Relaxed structures: TiSnSSe3

Sheets with different numbers of (100) layers were taken from layered TiSnSSe3, stacked as in the bulk. Indices refer to the conventional cell of the ordered crystal (Pm). Each sheet stands free in vacuum, and its atoms and in-plane lattice relaxed.

A sheet of TiSnSSe3 (Pm), 1 layer, relaxed in PBE+D3(BJ):
6
Lattice="6.52 0 0 0 3.5644 0 0 0 16.1616" pbc="T T F"
Se 2.113 0 6.5
S 5.473 1.782 6.649
Ti 6.477 0 7.864
Sn 3.212 1.782 8.211
Se 0.935 1.782 9.593
Se 4.611 0 9.68

A sheet of TiSnSSe3 (Pm), 2 layers, relaxed in PBE+D3(BJ):
12
Lattice="6.5266 0 0 0 3.5625 0 0 0 22.0603" pbc="T T F"
Se 2.112 0 6.464
S 5.487 1.781 6.613
Ti 6.479 0 7.843
Sn 3.223 1.781 8.163
Se 0.945 1.781 9.549
Se 4.608 0 9.639
Se 2.125 0 12.433
S 5.497 1.781 12.593
Ti 6.501 0 13.803
Sn 3.215 1.781 14.149
Se 0.943 1.781 15.534
Se 4.621 0 15.607

A sheet of TiSnSSe3 (Pm), 3 layers, relaxed in PBE+D3(BJ):
18
Lattice="6.528 0 0 0 3.5618 0 0 0 27.9589" pbc="T T F"
Se 2.105 0 6.43
S 5.482 1.781 6.579
Ti 6.475 0 7.811
Sn 3.219 1.781 8.127
Se 0.941 1.781 9.514
Se 4.602 0 9.605
Se 2.124 0 12.396
S 5.506 1.781 12.555
Ti 6.499 0 13.779
Sn 3.225 1.781 14.1
Se 0.951 1.781 15.489
Se 4.614 0 15.566
Se 2.142 0 18.367
S 5.515 1.781 18.526
Ti 6.52 0 19.737
Sn 3.234 1.781 20.082
Se 4.64 0 21.541
Se 0.961 1.781 21.467
